Ir8Te3S9 (P1)

Ir8Te3S9 was modelled from Ir2S3 (Pbcn) by replacing 25% of the S by Te in an ordered pattern.

How was it computed?
Quantum ESPRESSO relaxed the cell in PBEsol, with GBRV 1.5 ultrasoft PBEsol pseudopotentials, cutoffs of 45 Ry for the orbitals and 360 Ry for the density, and Gaussian smearing of 0.02 eV. That geometry also served for the hybrid HSE06 (VASP).

Computing times, on virtual CPUs of a shared Intel Xeon server
Method | k-points | One run
PBEsol (Quantum ESPRESSO) | 3×4×3 | 6.4 min on 8 CPUs
r2SCAN (VASP) | 3×4×3 | not given
r2SCAN-L (VASP) | 3×4×3 | not given
TPSSh (VASP) | 2×2×2 | not given
HSE06 (VASP) | 2×2×2 | not given
One run is the wall time to compute the 20-atom cell from scratch, at fixed geometry with those k-points, plus any analysis of its bands, orbitals and charges, which differs between methods.

Spin-orbit coupling is left out of the properties listed below, though the crystal holds Ir and Te. The formation energy's elemental references include the S8 molecule.

What does the calculation predict?
Property | PBEsol | HSE06
Band gap (eV) | 0.20 | 1.09
Formation energy (eV/atom) | −0.249 | n/a
Volume per atom (Å³) | 17.24 | n/a

The PBEsol gap is so narrow that the bands may be crossed or inverted.

What is known of its stability?
At 0 K, the machine-learned potential PET-OMAD-S+D3(BJ) finds no imaginary vibration in a supercell of 80 atoms. Its PBEsol energy of mixing from Ir2S3 and Ir2Te3 in the Pbcn structure is +148 meV/atom.

Where are the atoms?
The crystal is triclinic (P1). Its primitive cell in extended XYZ format, in Å:
20
Lattice="8.7463 0.0605 0.0745 0.043 6.2143 -0.0032 0.0539 -0.0032 6.3456" pbc="T T T"
Te 0.135 3.429 1.671
Te 7.43 5.56 3.939
Te 3.071 2.45 5.616
S 8.771 2.861 4.94
S 4.446 5.984 4.703
S 4.44 0.288 1.528
S 1.376 0.676 2.56
S 5.688 3.814 0.676
S 5.705 2.458 3.848
S 3.153 3.818 2.436
S 7.433 0.732 0.825
S 1.385 5.512 5.736
Ir 0.881 1.419 0.242
Ir 7.8 4.732 6.295
Ir 3.51 1.553 3.227
Ir 5.283 4.606 2.908
Ir 5.449 1.593 6.155
Ir 3.478 4.796 0.196
Ir 7.809 1.684 3.147
Ir 1.186 4.75 3.519